Magnetic moments of Na4CrF7 (F-43m)

The starting structure is that of Li4VF7 (F-43m), with V replaced by Cr, and Li replaced by Na.

Method
VASP relaxed the atoms and the lattice in PBE+U, with PBE PAW potentials (F, Na_pv, Cr_pv), a 520 eV cutoff, Gaussian smearing of 0.05 eV, U = 3.7 eV on Cr d and 4×4×4 k-points along the computed cell's own vectors. r2SCAN was run once at that geometry, with no U, from the same starting spins. Its potential for Cr has the 3p shell in the core. The spins are collinear and spin–orbit coupling is left out, so no moment has an orbital part. An atom's moment is the part within a sphere round it, so the atoms' moments needn't add up to the cell's. In a test, such moments on V to Ni lay typically 0.2 to 0.4 μB from measured ordered moments. In a test, a search of spin orders like the one below ended with antiparallel spins for three in four known antiferromagnets, and with parallel ones for seven in eight ferromagnets.

Computing times, on virtual CPUs of a shared Intel Xeon server
Method | k-points | Work | Runs | Total CPU time
PBE+U (VASP) | 4×4×4 | 1 cell of 12 atoms, relaxed | 6 | 2.4 h
r2SCAN (VASP) | 4×4×4 | 1 cell of 12 atoms, fixed geometry | 1 | 11 min
A total includes any relaxation, mostly from another method's geometry, and further runs for band edges, spin states, other properties or references, whose cells and meshes can differ.

The PBE+U formation energy is against the pure elements, each relaxed by the same method but with no U on Cr. It includes the fitted corrections of Wang et al. (2021) that the Materials Project uses: −0.462 eV for each F and −1.999 eV for each Cr. In a test on known compounds, such values lay typically 0.05 eV per atom from measured enthalpies, and over 0.18 in one case of ten. It doesn't show whether the crystal is stable against other compounds.

Structure
The crystal is cubic, F-43m (No. 216), with a = 9.392 Å. These and the sites are of the conventional cell, and the computed one has 12 atoms.

Element | Site | Position | Spin moment in PBE+U (μB) | Spin moment in r2SCAN (μB)
F | 24f | 0, 0, 0.2883 | 0.00 | 0.01
F | 4d | 1/4, 1/4, 3/4 | 0.00 | 0.00
Na | 16e | 0.1241, 0.1241, 0.8759 | 0.00 | 0.00
Cr | 4b | 0, 0, 1/2 | 2.92 | 2.88

Results
Net spin moment of the 12-atom cell: PBE+U gives 3.00 μB, r2SCAN gives 3.00 μB
Formation energy: PBE+U gives −2.921 eV/atom
Volume: PBE+U gives 17.26 Å³ per atom

In PBE+U the state given has parallel spins, and a gap at the computed k-points. Its spins started with sizes of 4 μB on Cr. The crystal was first relaxed from a start with parallel spins, and two other patterns of signs were then tried at that geometry. The first state is the one given. The nearest other had antiparallel spins that cancel, and lay within 1 meV per atom of Cr of it, above or below. So small a difference leaves the true order open. The relaxation kept the symmetry of the atoms and their starting spins. Any distortions of under 0.02 Å were then averaged out.